Relaxed structures: Nb3W5

Biaxial strain was applied to Nb3W5 in the (001) plane. Positive strain is tensile. The atoms and the rest of the lattice relaxed, so that the only stress is the imposed one.

Nb3W5 (Im-3m), relaxed in r2SCAN:
{"group": "Im-3m", "cell": {"a": 6.422}, "sites": [["Nb", "6b", 0, 0, 0.5], ["W", "2a", 0, 0, 0], ["W", "8c", 0.25, 0.25, 0.25]]}

Nb3W5 (Im-3m), relaxed in HSE06:
{"group": "Im-3m", "cell": {"a": 6.402}, "sites": [["Nb", "6b", 0, 0, 0.5], ["W", "2a", 0, 0, 0], ["W", "8c", 0.25, 0.25, 0.25]]}

Nb3W5 (Im-3m), -1.2% biaxial strain in the (001) plane, relaxed in r2SCAN:
{"group": "I4/mmm", "cell": {"a": 6.345, "c": 6.487}, "sites": [["Nb", "2b", 0, 0, 0.5], ["Nb", "4c", 0, 0.5, 0], ["W", "2a", 0, 0, 0], ["W", "8f", 0.25, 0.25, 0.25]]}

Nb3W5 (Im-3m), -1.2% biaxial strain in the (001) plane, relaxed in PBEsol:
{"group": "I4/mmm", "cell": {"a": 6.306, "c": 6.448}, "sites": [["Nb", "2b", 0, 0, 0.5], ["Nb", "4c", 0, 0.5, 0], ["W", "2a", 0, 0, 0], ["W", "8f", 0.25, 0.25, 0.25]]}

Nb3W5 (Im-3m), -1.2% biaxial strain in the (001) plane, relaxed in HSE06:
{"group": "I4/mmm", "cell": {"a": 6.325, "c": 6.476}, "sites": [["Nb", "2b", 0, 0, 0.5], ["Nb", "4c", 0, 0.5, 0], ["W", "2a", 0, 0, 0], ["W", "8f", 0.25, 0.25, 0.25]]}

Nb3W5 (Im-3m), -2.4% biaxial strain in the (001) plane, relaxed in r2SCAN:
{"group": "I4/mmm", "cell": {"a": 6.268, "c": 6.561}, "sites": [["Nb", "2b", 0, 0, 0.5], ["Nb", "4c", 0, 0.5, 0], ["W", "2a", 0, 0, 0], ["W", "8f", 0.25, 0.25, 0.25]]}

Nb3W5 (Im-3m), -2.4% biaxial strain in the (001) plane, relaxed in PBEsol:
{"group": "I4/mmm", "cell": {"a": 6.229, "c": 6.521}, "sites": [["Nb", "2b", 0, 0, 0.5], ["Nb", "4c", 0, 0.5, 0], ["W", "2a", 0, 0, 0], ["W", "8f", 0.25, 0.25, 0.25]]}

Nb3W5 (Im-3m), -2.4% biaxial strain in the (001) plane, relaxed in HSE06:
{"group": "I4/mmm", "cell": {"a": 6.248, "c": 6.546}, "sites": [["Nb", "2b", 0, 0, 0.5], ["Nb", "4c", 0, 0.5, 0], ["W", "2a", 0, 0, 0], ["W", "8f", 0.25, 0.25, 0.25]]}

Nb3W5 (Im-3m), -3.6% biaxial strain in the (001) plane, relaxed in r2SCAN:
{"group": "I4/mmm", "cell": {"a": 6.191, "c": 6.638}, "sites": [["Nb", "2b", 0, 0, 0.5], ["Nb", "4c", 0, 0.5, 0], ["W", "2a", 0, 0, 0], ["W", "8f", 0.25, 0.25, 0.25]]}

Nb3W5 (Im-3m), -3.6% biaxial strain in the (001) plane, relaxed in PBEsol:
{"group": "I4/mmm", "cell": {"a": 6.153, "c": 6.6}, "sites": [["Nb", "2b", 0, 0, 0.5], ["Nb", "4c", 0, 0.5, 0], ["W", "2a", 0, 0, 0], ["W", "8f", 0.25, 0.25, 0.25]]}

Nb3W5 (Im-3m), -3.6% biaxial strain in the (001) plane, relaxed in HSE06:
{"group": "I4/mmm", "cell": {"a": 6.172, "c": 6.622}, "sites": [["Nb", "2b", 0, 0, 0.5], ["Nb", "4c", 0, 0.5, 0], ["W", "2a", 0, 0, 0], ["W", "8f", 0.25, 0.25, 0.25]]}

Nb3W5 (Im-3m), -3.6% biaxial strain in the (001) plane, other dimensions held, relaxed in r2SCAN:
{"group": "I4/mmm", "cell": {"a": 6.191, "c": 6.422}, "sites": [["Nb", "2b", 0, 0, 0.5], ["Nb", "4c", 0, 0.5, 0], ["W", "2a", 0, 0, 0], ["W", "8f", 0.25, 0.25, 0.25]]}

Nb3W5 (Im-3m), -3.6% biaxial strain in the (001) plane, other dimensions held, relaxed in PBEsol:
{"group": "I4/mmm", "cell": {"a": 6.153, "c": 6.383}, "sites": [["Nb", "2b", 0, 0, 0.5], ["Nb", "4c", 0, 0.5, 0], ["W", "2a", 0, 0, 0], ["W", "8f", 0.25, 0.25, 0.25]]}

Nb3W5 (Im-3m), -3.6% biaxial strain in the (001) plane, other dimensions held, relaxed in HSE06:
{"group": "I4/mmm", "cell": {"a": 6.172, "c": 6.402}, "sites": [["Nb", "2b", 0, 0, 0.5], ["Nb", "4c", 0, 0.5, 0], ["W", "2a", 0, 0, 0], ["W", "8f", 0.25, 0.25, 0.25]]}
